Crystal record: MnFePt3Ni3 (P4mm)

This crystal was built from MnFePd3Ni3 (P4mm; itself made from MnNi3 by substitution) by replacing Pd by Pt.

How was it computed?
Structure relaxed by PBE in the program GPAW. Also run on that structure: rSCAN (VASP). Relaxed separately: the machine-learned potential MACE-MPA-0.

Computing times, on virtual CPUs of a shared server
Method | k-points | One run
PBE (GPAW) | 9×9×5 | 2.7 min on 8 CPUs
rSCAN (VASP) | 9×9×5 | not given
MACE-MPA-0 | n/a | under 1 s on 1 CPU
One run is the wall time to compute the 8-atom cell from scratch, at fixed geometry with those k-points, plus any analysis of its bands, orbitals and charges, which differs between methods.

The density of states is a broadened average over interpolated bands, and can be 20% or more from the value at the Fermi level itself. The formation energy's elemental references include antiferromagnetic fcc Mn. The spins were started parallel, and another order may lie lower.

What does the calculation predict?
Property | Method and value
Formation energy (eV/atom) | PBE gives −0.176, MACE-MPA-0 gives −0.189
Spin moment per atom (μB) | PBE gives 1.19, rSCAN gives 1.30
Volume per atom (Å³) | PBE gives 13.28, MACE-MPA-0 gives 13.41
Bulk modulus (GPa) | MACE-MPA-0 gives 210
Density of states at E_F (states/eV per atom) | PBE gives 0.72, rSCAN gives 0.53

It has no band gap in PBE, and the states at the Fermi level are mainly Ni d and Pt d.

What is known of its stability?
At 0 K, MACE-MPA-0 finds no imaginary vibration in a supercell of 32 atoms.

Where are the atoms?
The crystal is tetragonal (P4mm). Its primitive cell in POSCAR format:
MnFePt3Ni3
1.0
3.8002 0 0
0 3.8002 0
0 0 7.3588
Mn Fe Ni Pt
1 1 3 3
Direct
0 0 0.0162
0 0 0.4818
0 0.5 0.2445
0.5 0.5 0.0147
0.5 0 0.2445
0 0.5 0.7584
0.5 0.5 0.4814
0.5 0 0.7584